Relaxed structures: BaCaZr2O6

In BaCaZr2O6, every Ba atom was replaced by Sr or Pb. Each began in the structure of BaCaZr2O6, and the atoms and the lattice relaxed within its symmetry.

BaCaZr2O6 (Cmmm), unstable to distortion according to a learned potential, relaxed in r2SCAN (our DFT code):
{"group": "Cmmm", "cell": {"a": 8.157, "b": 8.289, "c": 4.184}, "sites": [["Ba", "2c", 0, 0.5, 0.5], ["Ca", "2d", 0, 0, 0.5], ["O", "4f", 0.25, 0.25, 0.5], ["O", "4g", 0.194, 0, 0], ["O", "4i", 0, 0.2958, 0], ["Zr", "4e", 0.25, 0.25, 0]]}

BaCaZr2O6 (Cmmm), unstable to distortion according to a learned potential, relaxed in PBEsol (VASP):
{"group": "Cmmm", "cell": {"a": 8.112, "b": 8.23, "c": 4.171}, "sites": [["Ba", "2c", 0, 0.5, 0.5], ["Ca", "2d", 0, 0, 0.5], ["O", "4f", 0.25, 0.25, 0.5], ["O", "4g", 0.1909, 0, 0], ["O", "4i", 0, 0.2994, 0], ["Zr", "4e", 0.25, 0.25, 0]]}

BaCaZr2O6 (Cmmm), unstable to distortion according to a learned potential, relaxed in r2SCAN+rVV10 (our DFT code):
{"group": "Cmmm", "cell": {"a": 8.132, "b": 8.261, "c": 4.178}, "sites": [["Ba", "2c", 0, 0.5, 0.5], ["Ca", "2d", 0, 0, 0.5], ["O", "4f", 0.25, 0.25, 0.5], ["O", "4g", 0.1928, 0, 0], ["O", "4i", 0, 0.2969, 0], ["Zr", "4e", 0.25, 0.25, 0]]}

SrCaZr2O6 (Cmmm), unstable to distortion according to a learned potential, relaxed in r2SCAN (our DFT code):
{"group": "Cmmm", "cell": {"a": 8.049, "b": 8.118, "c": 4.16}, "sites": [["Ca", "2d", 0, 0, 0.5], ["O", "4f", 0.25, 0.25, 0.5], ["O", "4g", 0.1813, 0, 0], ["O", "4i", 0, 0.3146, 0], ["Sr", "2c", 0, 0.5, 0.5], ["Zr", "4e", 0.25, 0.25, 0]]}

SrCaZr2O6 (Cmmm), unstable to distortion according to a learned potential, relaxed in PBEsol (VASP):
{"group": "Cmmm", "cell": {"a": 8.014, "b": 8.076, "c": 4.148}, "sites": [["Ca", "2d", 0, 0, 0.5], ["O", "4f", 0.25, 0.25, 0.5], ["O", "4g", 0.1796, 0, 0], ["O", "4i", 0, 0.3161, 0], ["Sr", "2c", 0, 0.5, 0.5], ["Zr", "4e", 0.25, 0.25, 0]]}

SrCaZr2O6 (Cmmm), unstable to distortion according to a learned potential, relaxed in r2SCAN+rVV10 (our DFT code):
{"group": "Cmmm", "cell": {"a": 8.022, "b": 8.09, "c": 4.155}, "sites": [["Ca", "2d", 0, 0, 0.5], ["O", "4f", 0.25, 0.25, 0.5], ["O", "4g", 0.1803, 0, 0], ["O", "4i", 0, 0.3156, 0], ["Sr", "2c", 0, 0.5, 0.5], ["Zr", "4e", 0.25, 0.25, 0]]}

PbCaZr2O6 (Cmmm), unstable to distortion according to a learned potential, relaxed in PBE (our DFT code):
{"group": "Cmmm", "cell": {"a": 8.164, "b": 8.176, "c": 4.19}, "sites": [["Ca", "2d", 0, 0, 0.5], ["O", "4f", 0.25, 0.25, 0.5], ["O", "4g", 0.1916, 0.5, 0], ["O", "4i", 0, 0.1814, 0], ["Pb", "2c", 0, 0.5, 0.5], ["Zr", "4e", 0.25, 0.25, 0]]}

PbCaZr2O6 (Cmmm), unstable to distortion according to a learned potential, relaxed in PBEsol (VASP):
{"group": "Cmmm", "cell": {"a": 8.048, "b": 8.066, "c": 4.157}, "sites": [["Ca", "2d", 0, 0, 0.5], ["O", "4f", 0.25, 0.25, 0.5], ["O", "4g", 0.1874, 0.5, 0], ["O", "4i", 0, 0.1781, 0], ["Pb", "2c", 0, 0.5, 0.5], ["Zr", "4e", 0.25, 0.25, 0]]}

PbCaZr2O6 (Cmmm), unstable to distortion according to a learned potential, relaxed in r2SCAN+rVV10 (our DFT code):
{"group": "Cmmm", "cell": {"a": 8.076, "b": 8.087, "c": 4.164}, "sites": [["Ca", "2d", 0, 0, 0.5], ["O", "4f", 0.25, 0.25, 0.5], ["O", "4g", 0.189, 0.5, 0], ["O", "4i", 0, 0.1795, 0], ["Pb", "2c", 0, 0.5, 0.5], ["Zr", "4e", 0.25, 0.25, 0]]}

SrCaZr2O6 (Cmmm), held on the lattice of BaCaZr2O6, relaxed in r2SCAN (our DFT code):
{"group": "Cmmm", "cell": {"a": 8.157, "b": 8.289, "c": 4.184}, "sites": [["Ca", "2d", 0, 0, 0.5], ["O", "4f", 0.25, 0.25, 0.5], ["O", "4g", 0.1862, 0, 0], ["O", "4i", 0, 0.3106, 0], ["Sr", "2c", 0, 0.5, 0.5], ["Zr", "4e", 0.25, 0.25, 0]]}

SrCaZr2O6 (Cmmm), held on the lattice of BaCaZr2O6, relaxed in PBE (our DFT code):
{"group": "Cmmm", "cell": {"a": 8.204, "b": 8.335, "c": 4.205}, "sites": [["Ca", "2d", 0, 0, 0.5], ["O", "4f", 0.25, 0.25, 0.5], ["O", "4g", 0.1865, 0, 0], ["O", "4i", 0, 0.3103, 0], ["Sr", "2c", 0, 0.5, 0.5], ["Zr", "4e", 0.25, 0.25, 0]]}

SrCaZr2O6 (Cmmm), held on the lattice of BaCaZr2O6, relaxed in PBEsol (VASP):
{"group": "Cmmm", "cell": {"a": 8.111, "b": 8.231, "c": 4.171}, "sites": [["Ca", "2d", 0, 0, 0.5], ["O", "4f", 0.25, 0.25, 0.5], ["O", "4g", 0.1842, 0, 0], ["O", "4i", 0, 0.3124, 0], ["Sr", "2c", 0, 0.5, 0.5], ["Zr", "4e", 0.25, 0.25, 0]]}

SrCaZr2O6 (Cmmm), held on the lattice of BaCaZr2O6, relaxed in r2SCAN+rVV10 (our DFT code):
{"group": "Cmmm", "cell": {"a": 8.132, "b": 8.261, "c": 4.178}, "sites": [["Ca", "2d", 0, 0, 0.5], ["O", "4f", 0.25, 0.25, 0.5], ["O", "4g", 0.1852, 0, 0], ["O", "4i", 0, 0.3116, 0], ["Sr", "2c", 0, 0.5, 0.5], ["Zr", "4e", 0.25, 0.25, 0]]}
